Relaxed structures: Sn5S3Se7

Biaxial strain was applied to Sn5S3Se7 in the (010) plane. Positive strain is tensile. Indices refer to the conventional cell of the ordered crystal (Cm). On the hexagonal axes of the simpler crystal in which S and Se aren't told apart, (010) is of the type {11-20}. The atoms and the rest of the lattice relaxed, so that the only stress is the imposed one.

Sn5S3Se7 (Cm), +0.8% biaxial strain in the (010) plane, relaxed in PBE+D3(BJ) (VASP):
{"group": "Cm", "cell": {"a": 13.696, "b": 3.778, "c": 14.566, "beta": 93.98}, "sites": [["S", "2a", 0.0361, 0, 0.6868], ["S", "2a", 0.3605, 0, 0.5147], ["S", "2a", 0.4387, 0, 0.8825], ["Se", "2a", 0.0725, 0.5, 0.1187], ["Se", "2a", 0.1226, 0.5, 0.4841], ["Se", "2a", 0.175, 0, 0.9176], ["Se", "2a", 0.2246, 0, 0.2806], ["Se", "2a", 0.2755, 0.5, 0.7182], ["Se", "2a", 0.3275, 0.5, 0.0771], ["Se", "2a", 0.4701, 0.5, 0.3213], ["Sn", "2a", 0.0014, 0, 0.9968], ["Sn", "2a", 0.1003, 0.5, 0.7983], ["Sn", "2a", 0.1995, 0, 0.6014], ["Sn", "2a", 0.2967, 0.5, 0.4024], ["Sn", "2a", 0.3987, 0, 0.1995]]}

Sn5S3Se7 (Cm), +1.6% biaxial strain in the (010) plane, relaxed in PBE+D3(BJ) (VASP):
{"group": "Cm", "cell": {"a": 13.805, "b": 3.768, "c": 14.682, "beta": 93.98}, "sites": [["S", "2a", 0.0373, 0, 0.6876], ["S", "2a", 0.3592, 0, 0.514], ["S", "2a", 0.44, 0, 0.883], ["Se", "2a", 0.0716, 0.5, 0.1185], ["Se", "2a", 0.1232, 0.5, 0.4844], ["Se", "2a", 0.1744, 0, 0.9176], ["Se", "2a", 0.2253, 0, 0.2807], ["Se", "2a", 0.2747, 0.5, 0.7176], ["Se", "2a", 0.3285, 0.5, 0.0774], ["Se", "2a", 0.4689, 0.5, 0.3208], ["Sn", "2a", 0.0017, 0, 0.9969], ["Sn", "2a", 0.1009, 0.5, 0.7986], ["Sn", "2a", 0.1993, 0, 0.6012], ["Sn", "2a", 0.2963, 0.5, 0.4022], ["Sn", "2a", 0.3986, 0, 0.1994]]}

Sn5S3Se7 (Cm), +2.4% biaxial strain in the (010) plane, relaxed in PBE+D3(BJ) (VASP):
{"group": "Cm", "cell": {"a": 13.913, "b": 3.758, "c": 14.797, "beta": 93.98}, "sites": [["S", "2a", 0.0384, 0, 0.6884], ["S", "2a", 0.358, 0, 0.5133], ["S", "2a", 0.4413, 0, 0.8836], ["Se", "2a", 0.0707, 0.5, 0.1182], ["Se", "2a", 0.1239, 0.5, 0.4847], ["Se", "2a", 0.1738, 0, 0.9176], ["Se", "2a", 0.2261, 0, 0.2809], ["Se", "2a", 0.2738, 0.5, 0.717], ["Se", "2a", 0.3295, 0.5, 0.0778], ["Se", "2a", 0.4677, 0.5, 0.3204], ["Sn", "2a", 0.0019, 0, 0.997], ["Sn", "2a", 0.1013, 0.5, 0.7989], ["Sn", "2a", 0.1991, 0, 0.6011], ["Sn", "2a", 0.296, 0.5, 0.4019], ["Sn", "2a", 0.3985, 0, 0.1993]]}

Sn5S3Se7 (Cm), +2.4% biaxial strain in the (010) plane, other dimensions held, relaxed in PBE+D3(BJ) (VASP):
{"group": "Cm", "cell": {"a": 13.913, "b": 3.79, "c": 14.797, "beta": 93.98}, "sites": [["S", "2a", 0.0388, 0, 0.6889], ["S", "2a", 0.3573, 0, 0.5128], ["S", "2a", 0.442, 0, 0.884], ["Se", "2a", 0.0707, 0.5, 0.1182], ["Se", "2a", 0.1238, 0.5, 0.4849], ["Se", "2a", 0.174, 0, 0.9175], ["Se", "2a", 0.226, 0, 0.2808], ["Se", "2a", 0.2735, 0.5, 0.7165], ["Se", "2a", 0.33, 0.5, 0.0779], ["Se", "2a", 0.4672, 0.5, 0.3202], ["Sn", "2a", 0.0023, 0, 0.9972], ["Sn", "2a", 0.1017, 0.5, 0.7991], ["Sn", "2a", 0.1989, 0, 0.601], ["Sn", "2a", 0.2954, 0.5, 0.4017], ["Sn", "2a", 0.3985, 0, 0.1993]]}
